Relaxed structures: Cu2GeSe3

In Cu2GeSe3, one Se atom in 15 (next to 2 Cu and 2 Ge) was replaced by Br or Te. All runs used one cell of 30 atoms, in which the atoms and the lattice relaxed.

Br substituting for Se (next to 2 Cu and 2 Ge) in Cu2GeSe3 (Imm2), 1 in 15, relaxed in r2SCAN:
30
Lattice="-6.0801 5.8647 -2.755 -6.0801 -5.8647 -2.755 -8.1245 0 5.5501" pbc="T T T"
Ge -12.112 -0.002 -5.442
Se -9.883 -0.002 -4.202
Cu -10.067 -1.967 -2.8
Cu -10.067 1.963 -2.8
Se -12.095 -1.977 -1.505
Se -8.059 -2.006 -1.485
Se -4.059 -2 -1.499
Se -12.095 1.973 -1.505
Se -8.059 2.002 -1.485
Se -4.059 1.996 -1.499
Ge -4.366 -0.002 -0.265
Ge -12.129 -0.002 -0.175
Ge -8.179 -0.002 -0.2
Ge -16.118 -0.002 -0.141
Cu -12.154 -3.88 -0.017
Cu -12.154 3.876 -0.017
Cu -8.121 -3.621 0.248
Cu -8.121 3.617 0.248
Se -14.138 -3.944 1.32
Se -14.116 -0.002 1.331
Se -6.231 -0.002 1.347
Se -14.138 3.94 1.32
Se -10.177 -3.83 1.372
Se -10.148 -0.002 1.354
Se -10.177 3.826 1.372
Br -2.677 -0.002 1.472
Cu -14.18 -2.017 2.716
Cu -14.18 2.013 2.716
Cu -10.1 -1.928 2.849
Cu -10.1 1.924 2.849

Br substituting for Se (next to 2 Cu and 2 Ge) in Cu2GeSe3 (Imm2), 1 in 15, relaxed in PBEsol (doubtful: it relaxed to a cell whose proportions differ from the given one's by over 8%):
30
Lattice="-6.0414 5.8269 -2.7186 -6.0414 -5.8269 -2.7186 -8.0823 0 5.4981" pbc="T T T"
Ge -12.05 -0.002 -5.379
Se -9.849 -0.002 -4.125
Cu -10.018 -1.944 -2.743
Cu -10.018 1.94 -2.743
Se -12.036 -1.985 -1.488
Se -8.009 -2.011 -1.476
Se -4.023 -2.018 -1.487
Se -12.036 1.981 -1.488
Se -8.009 2.007 -1.476
Se -4.023 2.014 -1.487
Ge -4.33 -0.002 -0.255
Ge -12.06 -0.002 -0.152
Ge -8.123 -0.002 -0.174
Ge -16.031 -0.002 -0.122
Cu -12.08 -3.855 -0.002
Cu -12.08 3.851 -0.002
Cu -8.082 -3.673 0.191
Cu -8.082 3.669 0.191
Se -14.058 -3.894 1.31
Se -10.117 -3.784 1.349
Se -10.117 3.78 1.349
Se -14.058 3.891 1.31
Se -14.041 -0.002 1.363
Se -10.088 -0.002 1.384
Se -6.176 -0.002 1.383
Br -2.589 -0.002 1.508
Cu -14.097 -1.99 2.715
Cu -14.097 1.986 2.715
Cu -10.049 -1.917 2.824
Cu -10.049 1.913 2.824

Br substituting for Se (next to 2 Cu and 2 Ge) in Cu2GeSe3 (Imm2), 1 in 15, relaxed in HSE06:
30
Lattice="-6.1306 5.8968 -2.7917 -6.1306 -5.8968 -2.7917 -8.1596 0 5.5527" pbc="T T T"
Se -10.025 -0.002 -4.288
Cu -10.154 -1.967 -2.827
Cu -10.154 1.964 -2.827
Se -12.182 -1.969 -1.5
Se -8.143 -1.99 -1.481
Se -4.115 -1.986 -1.494
Se -12.182 1.965 -1.5
Se -8.143 1.986 -1.481
Se -4.115 1.982 -1.494
Ge -4.357 -0.002 -0.283
Ge -16.232 -0.002 -0.193
Ge -12.22 -0.002 -0.209
Ge -8.225 -0.002 -0.235
Cu -12.244 -3.914 -0.022
Cu -12.244 3.91 -0.022
Cu -8.159 -3.628 0.279
Cu -8.159 3.624 0.279
Se -14.275 -3.947 1.283
Se -10.24 -3.905 1.349
Se -14.218 -0.002 1.257
Se -10.21 -0.002 1.27
Se -6.248 -0.002 1.281
Br -2.481 -0.002 1.263
Se -14.275 3.943 1.283
Se -10.24 3.901 1.349
Cu -14.282 -2.002 2.718
Cu -14.282 1.998 2.718
Cu -10.192 -1.939 2.808
Cu -10.192 1.935 2.808
Ge -8.01 -0.002 5.444

Te substituting for Se (next to 2 Cu and 2 Ge) in Cu2GeSe3 (Imm2), 1 in 15, relaxed in r2SCAN:
30
Lattice="-5.9947 5.8865 -2.7909 -5.9947 -5.8865 -2.7909 -7.9936 0 5.5832" pbc="T T T"
Se -9.959 0 -4.228
Te -13.993 0 -4.134
Cu -9.98 -1.97 -2.809
Cu -9.98 1.97 -2.809
Se -7.993 -1.994 -1.465
Se -4.029 -2.009 -1.491
Se -7.993 1.994 -1.465
Se -4.029 2.009 -1.491
Se -11.948 -2.009 -1.445
Se -11.948 2.009 -1.445
Ge -15.966 0 -0.157
Ge -11.983 0 -0.162
Ge -8.012 0 -0.181
Ge -4.076 0 -0.222
Cu -11.97 -3.934 -0.01
Cu -11.97 3.934 -0.01
Cu -7.989 -3.796 0.109
Cu -7.989 3.796 0.109
Se -13.975 -3.887 1.291
Se -13.975 3.887 1.291
Se -10.012 -3.872 1.365
Se -13.987 0 1.37
Se -9.996 0 1.365
Se -6.025 0 1.35
Se -10.012 3.872 1.365
Cu -14.007 -1.982 2.76
Cu -10.006 -1.945 2.813
Cu -10.006 1.945 2.813
Cu -14.007 1.982 2.76
Ge -7.925 0 5.362

Te substituting for Se (next to 2 Cu and 2 Ge) in Cu2GeSe3 (Imm2), 1 in 15, relaxed in PBEsol (doubtful: it relaxed to a cell whose proportions differ from the given one's by over 8%):
30
Lattice="-5.9759 5.8518 -2.7619 -5.9759 -5.8518 -2.7619 -7.967 0 5.5218" pbc="T T T"
Se -9.93 0 -4.158
Te -13.949 0 -4.072
Cu -9.948 -1.957 -2.778
Cu -9.948 1.957 -2.778
Se -7.968 -2.006 -1.471
Se -4.014 -2.02 -1.492
Se -7.968 2.006 -1.471
Se -4.014 2.02 -1.492
Se -11.91 -2.02 -1.449
Se -11.91 2.02 -1.449
Ge -15.913 0 -0.152
Ge -11.946 0 -0.156
Ge -7.984 0 -0.177
Ge -4.064 0 -0.217
Cu -11.933 -3.911 -0.009
Cu -11.933 3.911 -0.009
Cu -7.963 -3.769 0.112
Cu -7.963 3.769 0.112
Se -13.933 -3.841 1.258
Se -9.982 -3.827 1.332
Se -13.933 3.841 1.258
Se -9.982 3.827 1.332
Se -13.94 0 1.38
Se -9.962 0 1.372
Se -6.004 0 1.361
Cu -13.96 -1.97 2.732
Cu -13.96 1.97 2.732
Cu -9.973 -1.932 2.781
Cu -9.973 1.932 2.781
Ge -7.897 0 5.307

Te substituting for Se (next to 2 Cu and 2 Ge) in Cu2GeSe3 (Imm2), 1 in 15, relaxed in HSE06:
30
Lattice="-5.9662 5.9114 -2.8305 -5.9662 -5.9114 -2.8305 -7.9553 0 5.6617" pbc="T T T"
Se -9.905 0 -4.338
Te -13.927 0 -4.225
Cu -9.932 -1.974 -2.851
Cu -9.932 1.974 -2.851
Se -7.957 -1.981 -1.455
Se -4.014 -1.989 -1.481
Se -7.957 1.981 -1.455
Se -4.014 1.989 -1.481
Se -11.892 -1.99 -1.435
Se -11.892 1.99 -1.435
Ge -15.885 0 -0.183
Ge -11.924 0 -0.187
Ge -7.979 0 -0.208
Ge -4.059 0 -0.236
Cu -11.912 -3.958 -0.011
Cu -11.912 3.958 -0.011
Cu -7.952 -3.822 0.111
Cu -7.952 3.822 0.111
Se -13.904 -3.931 1.341
Se -13.912 0 1.335
Se -9.947 0 1.334
Se -6.007 0 1.316
Se -13.904 3.931 1.341
Se -9.964 -3.913 1.415
Se -9.964 3.913 1.415
Cu -13.941 -1.986 2.799
Cu -13.941 1.986 2.799
Cu -9.957 -1.944 2.86
Cu -9.957 1.944 2.86
Ge -7.886 0 5.429
